Relaxed structures: Ag6Cu5Al

One point defect at a time was put into Ag6Cu5Al: Cu vacancy (next to 4 Ag, 2 Al and 6 Cu); Ag vacancy (next to 8 Ag, 2 Al and 2 Cu); B interstitial. The perfect cell has 36 atoms. Its lattice was held, and the atoms relaxed.

Ag6Cu5Al (Amm2), relaxed in r2SCAN+D4:
{"group": "Amm2", "cell": {"a": 8.935, "b": 2.78, "c": 14.079}, "sites": [["Ag", "2a", 0, 0, 0.1099], ["Ag", "2a", 0, 0, 0.7799], ["Ag", "2b", 0.5, 0, 0.2132], ["Ag", "2b", 0.5, 0, 0.8981], ["Ag", "4c", 0.2514, 0, 0.3341], ["Al", "2a", 0, 0, 0.4504], ["Cu", "2b", 0.5, 0, 0.5551], ["Cu", "4c", 0.2519, 0, 0.0059], ["Cu", "4c", 0.2558, 0, 0.6568]]}

A neutral Cu vacancy (next to 4 Ag, 2 Al and 6 Cu) in Ag6Cu5Al (Amm2), 36-atom cell, relaxed in r2SCAN:
35
Lattice="0 -4.1893 7.0761 0 -4.1893 -7.0761 8.9743 0 0" pbc="T T T"
Ag 4.505 -4.174 -5.62
Ag 2.264 -2.793 -4.673
Ag 6.698 -2.793 -4.591
Ag 0.005 -4.196 -3.915
Ag 4.542 -5.599 -3.106
Ag 4.45 -2.793 -2.899
Cu 6.7 -6.982 -2.268
Cu 2.299 -6.982 -2.236
Cu 2.26 -4.253 -2.22
Cu 6.641 -4.219 -2.155
Cu 6.641 -1.367 -2.155
Cu 2.26 -1.332 -2.22
Ag 8.949 -5.588 -1.517
Ag 8.849 -2.793 -1.492
Cu 4.482 -6.982 -0.816
Cu 4.389 -4.369 -0.815
Cu 4.389 -1.217 -0.815
Cu 2.247 -8.315 -0.054
Cu 6.699 -8.278 -0.078
Cu 6.699 -5.686 -0.078
Cu 2.247 -5.649 -0.054
Cu 2.275 -2.793 -0.141
Al 0.119 -4.198 0.72
Al 0.119 -1.388 0.72
Al 8.938 -6.982 0.763
Ag 4.548 -2.793 1.278
Ag 4.505 -5.601 1.456
Ag 6.773 -4.179 2.213
Ag 6.773 -1.407 2.213
Ag 2.293 -4.181 2.338
Ag 2.293 -1.404 2.338
Ag 0.012 -2.793 3.128
Ag 0.005 -5.579 3.161
Ag 4.542 -4.176 3.97
Ag 8.949 -4.187 5.559

A neutral Cu vacancy (next to 4 Ag, 2 Al and 6 Cu) in Ag6Cu5Al (Amm2), 36-atom cell, relaxed in PBEsol:
35
Lattice="0 -4.1662 6.9945 0 -4.1662 -6.9945 8.9127 0 0" pbc="T T T"
Ag 4.468 -4.155 -5.546
Ag 2.238 -2.778 -4.642
Ag 6.661 -2.777 -4.581
Ag 0.001 -4.171 -3.866
Ag 4.5 -5.566 -3.05
Ag 4.428 -2.778 -2.907
Cu 6.66 -6.944 -2.264
Cu 2.27 -6.944 -2.228
Cu 2.246 -4.211 -2.211
Cu 6.614 -4.179 -2.161
Cu 6.614 -1.376 -2.161
Cu 2.246 -1.344 -2.211
Ag 8.891 -5.556 -1.488
Ag 8.818 -2.777 -1.466
Cu 4.446 -6.944 -0.798
Cu 4.385 -4.292 -0.795
Cu 4.385 -1.263 -0.795
Cu 2.252 -8.284 -0.065
Cu 6.634 -8.247 -0.088
Cu 2.252 -5.604 -0.065
Cu 6.634 -5.641 -0.088
Cu 2.277 -2.777 -0.123
Al 0.091 -4.173 0.728
Al 0.091 -1.382 0.728
Al 8.88 -6.944 0.758
Ag 4.509 -2.778 1.322
Ag 4.468 -5.566 1.449
Ag 6.718 -4.159 2.21
Ag 6.718 -1.396 2.21
Ag 2.265 -4.161 2.311
Ag 2.265 -1.394 2.311
Ag 0.001 -5.55 3.128
Ag 0.009 -2.778 3.097
Ag 4.5 -4.156 3.944
Ag 8.891 -4.165 5.506

A neutral Cu vacancy (next to 4 Ag, 2 Al and 6 Cu) in Ag6Cu5Al (Amm2), 36-atom cell, relaxed in r2SCAN+D4:
35
Lattice="0 -4.1701 7.0397 0 -4.1701 -7.0397 8.9353 0 0" pbc="T T T"
Ag 4.485 -4.155 -5.59
Ag 2.251 -2.78 -4.654
Ag 6.669 -2.78 -4.57
Ag 0.004 -4.177 -3.894
Ag 4.523 -5.573 -3.089
Ag 4.428 -2.78 -2.894
Cu 6.673 -6.95 -2.261
Cu 2.288 -6.95 -2.228
Cu 2.249 -4.228 -2.212
Cu 2.249 -1.332 -2.212
Cu 6.612 -4.189 -2.141
Cu 6.612 -1.371 -2.141
Ag 8.911 -5.562 -1.508
Ag 8.81 -2.78 -1.481
Cu 4.461 -6.95 -0.812
Cu 4.376 -4.337 -0.809
Cu 4.376 -1.223 -0.809
Cu 2.24 -8.28 -0.055
Cu 6.67 -8.245 -0.078
Cu 6.67 -5.655 -0.078
Cu 2.24 -5.62 -0.055
Cu 2.265 -2.78 -0.135
Al 0.113 -4.179 0.719
Al 0.113 -1.381 0.719
Al 8.899 -6.95 0.76
Ag 4.53 -2.78 1.277
Ag 4.485 -5.576 1.449
Ag 6.744 -4.159 2.2
Ag 6.744 -1.401 2.2
Ag 2.282 -4.162 2.327
Ag 2.282 -1.398 2.327
Ag 0.004 -5.553 3.146
Ag 0.013 -2.78 3.112
Ag 4.523 -4.157 3.951
Ag 8.911 -4.168 5.531

A neutral Ag vacancy (next to 8 Ag, 2 Al and 2 Cu) in Ag6Cu5Al (Amm2), 36-atom cell, relaxed in r2SCAN:
{"group": "Amm2", "cell": {"a": 8.974, "b": 8.379, "c": 14.152}, "sites": [["Ag", "2a", 0, 0, 0.8847], ["Ag", "2b", 0.5, 0, 0.1045], ["Ag", "2b", 0.5, 0, 0.7867], ["Ag", "4c", 0.2517, 0, 0.6646], ["Ag", "4d", 0, 0.1638, 0.3793], ["Ag", "4d", 0, 0.1683, 0.7144], ["Ag", "4e", 0.5, 0.1666, 0.2877], ["Ag", "4e", 0.5, 0.1694, 0.6032], ["Ag", "8f", 0.2432, 0.1611, 0.1708], ["Al", "2a", 0, 0, 0.5417], ["Al", "4d", 0, 0.1652, 0.0465], ["Cu", "2b", 0.5, 0, 0.4477], ["Cu", "4c", 0.2476, 0, 0.997], ["Cu", "4c", 0.2586, 0, 0.3474], ["Cu", "4e", 0.5, 0.1642, 0.9458], ["Cu", "8f", 0.2476, 0.1707, 0.4956], ["Cu", "8f", 0.2556, 0.1666, 0.8439]]}

A neutral Ag vacancy (next to 8 Ag, 2 Al and 2 Cu) in Ag6Cu5Al (Amm2), 36-atom cell, relaxed in PBEsol:
{"group": "Amm2", "cell": {"a": 8.913, "b": 8.332, "c": 13.989}, "sites": [["Ag", "2a", 0, 0, 0.8871], ["Ag", "2b", 0.5, 0, 0.1057], ["Ag", "2b", 0.5, 0, 0.7867], ["Ag", "4c", 0.2509, 0, 0.6641], ["Ag", "4d", 0, 0.1638, 0.3816], ["Ag", "4d", 0, 0.1681, 0.716], ["Ag", "4e", 0.5, 0.1666, 0.2876], ["Ag", "4e", 0.5, 0.1691, 0.6045], ["Ag", "8f", 0.2431, 0.1614, 0.1699], ["Al", "2a", 0, 0, 0.5439], ["Al", "4d", 0, 0.1652, 0.0488], ["Cu", "2b", 0.5, 0, 0.4478], ["Cu", "4c", 0.2504, 0, 0.9964], ["Cu", "4c", 0.2572, 0, 0.3451], ["Cu", "4e", 0.5, 0.1645, 0.9461], ["Cu", "8f", 0.2505, 0.1705, 0.495], ["Cu", "8f", 0.2544, 0.1665, 0.842]]}

A neutral Ag vacancy (next to 8 Ag, 2 Al and 2 Cu) in Ag6Cu5Al (Amm2), 36-atom cell, relaxed in r2SCAN+D4:
{"group": "Amm2", "cell": {"a": 8.935, "b": 8.34, "c": 14.079}, "sites": [["Ag", "2a", 0, 0, 0.8849], ["Ag", "2b", 0.5, 0, 0.1048], ["Ag", "2b", 0.5, 0, 0.7867], ["Ag", "4c", 0.2517, 0, 0.6645], ["Ag", "4d", 0, 0.1637, 0.3791], ["Ag", "4d", 0, 0.1682, 0.7144], ["Ag", "4e", 0.5, 0.1666, 0.2877], ["Ag", "4e", 0.5, 0.1695, 0.6035], ["Ag", "8f", 0.2428, 0.161, 0.1709], ["Al", "2a", 0, 0, 0.5418], ["Al", "4d", 0, 0.1651, 0.0467], ["Cu", "2b", 0.5, 0, 0.4478], ["Cu", "4c", 0.248, 0, 0.997], ["Cu", "4c", 0.2582, 0, 0.347], ["Cu", "4e", 0.5, 0.1643, 0.9459], ["Cu", "8f", 0.2478, 0.1706, 0.4957], ["Cu", "8f", 0.2554, 0.1665, 0.8437]]}

A neutral B interstitial in Ag6Cu5Al (Amm2), 36-atom cell, relaxed in r2SCAN:
37
Lattice="0 -4.1893 7.0761 0 -4.1893 -7.0761 8.9743 0 0" pbc="T T T"
Ag 4.462 -4.214 -5.595
Ag 2.226 -5.589 -4.677
Ag 6.689 -5.592 -4.617
Ag 6.61 -2.793 -4.582
Ag 8.94 -4.173 -3.922
Ag 4.35 -2.793 -3.07
Ag 4.449 -5.578 -2.936
Cu 2.212 -4.09 -2.355
Cu 2.212 -1.496 -2.355
Cu 2.28 -6.982 -2.182
Cu 6.64 -4.148 -2.182
Cu 6.64 -1.438 -2.182
Cu 6.644 -6.982 -2.109
Ag 8.92 -5.548 -1.487
Ag 8.923 -2.793 -1.484
Cu 4.543 -4.081 -0.762
Cu 4.543 -1.504 -0.762
Cu 4.486 -6.982 -0.71
B 1.455 -6.982 -0.32
Cu 2.409 -5.244 -0.193
Cu 2.409 -0.342 -0.193
Cu 2.258 -2.793 -0.096
Cu 6.627 -5.477 -0.041
Cu 6.714 -2.793 0.017
Cu 6.627 -0.108 -0.041
Al 8.522 -6.982 0.78
Al 8.955 -4.179 0.794
Al 8.955 -1.407 0.794
Ag 4.462 -5.561 1.481
Ag 4.462 -2.793 1.523
Ag 2.121 -6.982 2.011
Ag 2.226 -4.186 2.399
Ag 6.689 -4.183 2.459
Ag 8.94 -5.602 3.155
Ag 8.949 -2.793 3.202
Ag 4.449 -4.197 4.141
Ag 8.92 -4.227 5.589

A neutral B interstitial in Ag6Cu5Al (Amm2), 36-atom cell, relaxed in PBEsol:
37
Lattice="0 -4.1662 6.9945 0 -4.1662 -6.9945 8.9127 0 0" pbc="T T T"
Ag 4.426 -4.19 -5.511
Ag 2.204 -5.559 -4.636
Ag 6.647 -5.56 -4.577
Ag 6.56 -2.777 -4.527
Ag 8.875 -4.151 -3.866
Ag 4.319 -2.777 -3.027
Ag 4.42 -5.546 -2.905
Cu 2.191 -4.073 -2.346
Cu 2.191 -1.482 -2.346
Cu 2.257 -6.944 -2.184
Cu 6.608 -4.132 -2.168
Cu 6.608 -1.423 -2.168
Cu 6.604 -6.944 -2.112
Ag 8.866 -5.519 -1.45
Ag 8.868 -2.778 -1.449
Cu 4.437 -6.944 -0.698
Cu 4.522 -4.061 -0.747
Cu 4.522 -1.494 -0.747
B 1.434 -6.944 -0.322
Cu 2.411 -5.225 -0.198
Cu 2.411 -0.33 -0.198
Cu 2.271 -2.778 -0.106
Cu 6.565 -5.467 -0.041
Cu 6.66 -2.778 0.017
Cu 6.565 -0.088 -0.041
Al 8.45 -6.944 0.794
Al 8.898 -4.158 0.799
Al 8.898 -1.397 0.799
Ag 4.426 -5.531 1.484
Ag 4.431 -2.778 1.524
Ag 2.094 -6.944 1.97
Ag 2.204 -4.162 2.358
Ag 6.647 -4.162 2.417
Ag 8.875 -5.57 3.128
Ag 8.885 -2.777 3.174
Ag 4.42 -4.176 4.09
Ag 8.866 -4.203 5.545

A neutral B interstitial in Ag6Cu5Al (Amm2), 36-atom cell, relaxed in r2SCAN+D4:
37
Lattice="0 -4.1701 7.0397 0 -4.1701 -7.0397 8.9353 0 0" pbc="T T T"
Ag 4.441 -4.194 -5.562
Ag 2.216 -5.564 -4.654
Ag 6.661 -5.566 -4.597
Ag 6.58 -2.78 -4.557
Ag 8.9 -4.155 -3.901
Ag 4.33 -2.78 -3.054
Ag 4.431 -5.553 -2.923
Cu 2.201 -4.074 -2.347
Cu 2.201 -1.486 -2.347
Cu 2.27 -6.95 -2.176
Cu 6.614 -4.131 -2.173
Cu 6.614 -1.429 -2.173
Cu 6.618 -6.95 -2.102
Ag 8.882 -5.523 -1.476
Ag 8.884 -2.78 -1.476
Cu 4.524 -4.063 -0.758
Cu 4.524 -1.497 -0.758
Cu 4.462 -6.95 -0.706
B 1.448 -6.95 -0.315
Cu 2.401 -5.219 -0.192
Cu 2.401 -0.341 -0.192
Cu 2.247 -2.78 -0.094
Cu 6.596 -5.456 -0.039
Cu 6.687 -2.78 0.018
Cu 6.596 -0.104 -0.039
Al 8.482 -6.95 0.78
Al 8.919 -4.16 0.791
Al 8.919 -1.4 0.791
Ag 4.441 -5.536 1.477
Ag 4.442 -2.78 1.517
Ag 2.11 -6.95 2.003
Ag 2.216 -4.167 2.386
Ag 6.661 -4.164 2.443
Ag 8.9 -5.576 3.139
Ag 8.91 -2.78 3.186
Ag 4.431 -4.177 4.117
Ag 8.882 -4.207 5.563
